Relaxed structures: Ti4CO5

One point defect at a time was put into Ti4CO5: O vacancy (site 1 of 3); O vacancy (site 3 of 3); Ti vacancy (next to 2 C and 4 O). The perfect cell has 30 atoms. Its lattice was held, and the atoms relaxed.

Ti4CO5 (P-1), relaxed in r2SCAN:
{"group": "P-1", "cell": {"a": 2.987, "b": 5.958, "c": 6.493, "alpha": 75.25, "beta": 76.7, "gamma": 90.0}, "sites": [["C", "1a", 0, 0, 0], ["O", "1c", 0, 0.5, 0], ["O", "2i", 0.3326, 0.129, 0.3348], ["O", "2i", 0.3375, 0.687, 0.3253], ["Ti", "2i", 0.17, 0.119, 0.6598], ["Ti", "2i", 0.4955, 0.2533, 0.0095]]}

Ti4CO5 (P-1), relaxed in PBEsol:
{"group": "P-1", "cell": {"a": 2.966, "b": 5.916, "c": 6.467, "alpha": 75.66, "beta": 76.74, "gamma": 90.0}, "sites": [["C", "1a", 0, 0, 0], ["O", "1c", 0, 0.5, 0], ["O", "2i", 0.3324, 0.1328, 0.3349], ["O", "2i", 0.3379, 0.6869, 0.3243], ["Ti", "2i", 0.1698, 0.1161, 0.6606], ["Ti", "2i", 0.4957, 0.2531, 0.0094]]}

A neutral O vacancy (site 1 of 3) in Ti4CO5 (P-1), 30-atom cell, relaxed in r2SCAN:
{"group": "P-1", "cell": {"a": 6.665, "b": 7.614, "c": 7.746, "alpha": 66.63, "beta": 86.08, "gamma": 65.31}, "sites": [["C", "1f", 0.5, 0, 0.5], ["C", "2i", 0.1721, 0.337, 0.1648], ["O", "2i", 0.0431, 0.7699, 0.0552], ["O", "2i", 0.079, 0.2922, 0.5423], ["O", "2i", 0.1699, 0.8301, 0.6696], ["O", "2i", 0.2501, 0.3785, 0.7885], ["O", "2i", 0.2867, 0.9029, 0.2743], ["O", "2i", 0.3813, 0.4365, 0.3935], ["O", "2i", 0.409, 0.9567, 0.8799], ["Ti", "2i", 0.0844, 0.5494, 0.294], ["Ti", "2i", 0.1564, 0.5897, 0.8987], ["Ti", "2i", 0.1569, 0.0877, 0.4214], ["Ti", "2i", 0.2636, 0.1246, 0.0335], ["Ti", "2i", 0.407, 0.2085, 0.6327], ["Ti", "2i", 0.4885, 0.7681, 0.7397]]}

A neutral O vacancy (site 1 of 3) in Ti4CO5 (P-1), 30-atom cell, relaxed in PBEsol:
{"group": "P-1", "cell": {"a": 6.618, "b": 7.608, "c": 7.708, "alpha": 66.32, "beta": 85.82, "gamma": 65.19}, "sites": [["C", "1f", 0.5, 0, 0.5], ["C", "2i", 0.1721, 0.3368, 0.165], ["O", "2i", 0.0438, 0.769, 0.0546], ["O", "2i", 0.0764, 0.2914, 0.5433], ["O", "2i", 0.1696, 0.8304, 0.6695], ["O", "2i", 0.2532, 0.3799, 0.7869], ["O", "2i", 0.2865, 0.9028, 0.2748], ["O", "2i", 0.3827, 0.4352, 0.3928], ["O", "2i", 0.4059, 0.9552, 0.8809], ["Ti", "2i", 0.0829, 0.5475, 0.2945], ["Ti", "2i", 0.1554, 0.5896, 0.8992], ["Ti", "2i", 0.1576, 0.0873, 0.4212], ["Ti", "2i", 0.2656, 0.1258, 0.0333], ["Ti", "2i", 0.4053, 0.2079, 0.6332], ["Ti", "2i", 0.4889, 0.7682, 0.7402]]}

A neutral O vacancy (site 3 of 3) in Ti4CO5 (P-1), 30-atom cell, relaxed in r2SCAN:
29
Lattice="-1.5262 -2.9866 5.7597 -4.7926 -1.4933 -5.7243 6.3187 -4.4798 -0.0354" pbc="T T T"
O -0.765 -4.481 -4.992
Ti 1.092 -4.54 -4.31
O -3.21 -2.977 -3.907
O 0.758 -5.967 -2.898
O -1.585 -4.473 -1.792
Ti 0.435 -7.498 -1.458
Ti 0.446 -4.44 -1.464
O 2.312 -4.504 -0.772
O -4.002 -2.955 -0.754
Ti -1.952 -5.974 -0.708
Ti 4.314 -4.429 -0.623
Ti -2.011 -3.038 -0.59
C 0.001 -5.975 -0.013
C 0.001 -2.978 -0.012
Ti 1.98 -5.975 0.709
O 3.974 -5.976 0.725
Ti -4.386 -4.487 0.661
Ti 1.939 -2.973 0.666
O -2.295 -4.48 0.767
Ti -0.433 -4.437 1.432
Ti -0.419 -1.473 1.423
O 1.598 -7.46 1.801
O 1.586 -4.496 1.799
O -0.773 -5.951 2.881
O -0.789 -3.017 2.871
O 3.199 -5.977 3.926
Ti -1.017 -4.492 4.3
O 0.812 -4.485 5.025
C -1.532 -2.994 5.736

A neutral O vacancy (site 3 of 3) in Ti4CO5 (P-1), 30-atom cell, relaxed in PBEsol:
29
Lattice="-1.4967 -2.9659 5.7237 -4.7979 -1.483 -5.7145 6.2946 -4.4489 -0.0092" pbc="T T T"
O -0.789 -4.445 -4.949
Ti 1.079 -4.505 -4.285
O -3.22 -2.956 -3.903
O 0.742 -5.928 -2.88
O -1.585 -4.438 -1.791
Ti 0.434 -4.413 -1.45
Ti 0.426 -7.44 -1.446
O 2.311 -4.474 -0.784
O -3.98 -2.936 -0.789
Ti -1.943 -5.932 -0.695
Ti 4.288 -4.377 -0.566
Ti -2.011 -3.036 -0.559
C 0.003 -5.934 -0.013
C -0.005 -2.955 -0.019
Ti -4.376 -4.457 0.629
Ti 1.971 -5.935 0.691
Ti 1.923 -2.953 0.652
O 3.96 -5.933 0.754
O -2.291 -4.451 0.775
Ti -0.415 -4.411 1.421
Ti -0.415 -1.469 1.412
O 1.599 -7.41 1.801
O 1.589 -4.464 1.796
O -0.76 -5.908 2.862
O -0.776 -2.995 2.852
O 3.207 -5.941 3.919
Ti -0.969 -4.459 4.268
O 0.836 -4.453 4.972
C -1.507 -2.975 5.697

A neutral Ti vacancy (next to 2 C and 4 O) in Ti4CO5 (P-1), 30-atom cell, relaxed in r2SCAN:
29
Lattice="-1.5262 -2.9866 5.7597 -4.7926 -1.4933 -5.7243 6.3187 -4.4798 -0.0354" pbc="T T T"
O -0.783 -4.471 -5.035
Ti 1.03 -4.409 -4.271
O -3.272 -2.967 -3.955
O 0.754 -5.98 -2.861
O 0.77 -3.102 -2.796
O -1.525 -4.486 -1.777
O -1.528 -1.497 -1.83
Ti 0.476 -7.463 -1.462
Ti 0.451 -4.506 -1.405
Ti 4.341 -4.491 -0.798
O 2.303 -4.498 -0.704
O -4.044 -2.93 -0.684
Ti -1.953 -5.939 -0.607
Ti -1.933 -3.021 -0.639
C -0.008 -5.995 0.037
C 0.014 -2.944 -0.044
O -2.449 -4.472 0.622
O 4.031 -5.982 0.672
Ti -4.346 -4.471 0.71
Ti 1.933 -3.037 0.735
Ti 1.924 -5.926 0.781
Ti -0.475 -1.561 1.44
O 1.521 -7.501 1.81
O 1.798 -4.46 1.847
O -0.772 -2.864 2.932
O 3.229 -5.966 3.943
Ti -0.996 -4.498 4.069
O 0.739 -4.505 4.973
C -1.545 -2.985 5.716

A neutral Ti vacancy (next to 2 C and 4 O) in Ti4CO5 (P-1), 30-atom cell, relaxed in PBEsol:
29
Lattice="-1.4967 -2.9659 5.7237 -4.7979 -1.483 -5.7145 6.2946 -4.4489 -0.0092" pbc="T T T"
O -0.802 -4.447 -4.999
Ti 1.008 -4.392 -4.243
O -3.284 -2.946 -3.946
O 0.74 -5.938 -2.845
O 0.757 -3.073 -2.785
O -1.52 -4.457 -1.778
O -1.524 -1.488 -1.824
Ti 0.468 -7.409 -1.452
Ti 0.448 -4.468 -1.399
Ti 4.32 -4.457 -0.761
O 2.297 -4.468 -0.711
O -4.022 -2.91 -0.715
Ti -1.946 -5.898 -0.602
Ti -1.929 -3.001 -0.633
C -0.009 -5.947 0.042
C 0.011 -2.931 -0.035
O -2.433 -4.44 0.624
O 4.012 -5.937 0.701
Ti -4.332 -4.444 0.671
Ti 1.925 -3.014 0.726
Ti 1.919 -5.888 0.772
Ti -0.469 -1.542 1.431
O 1.516 -7.449 1.804
O 1.788 -4.431 1.842
O -0.754 -2.852 2.912
O 3.241 -5.921 3.935
Ti -0.984 -4.459 4.056
O 0.765 -4.476 4.945
C -1.514 -2.968 5.679
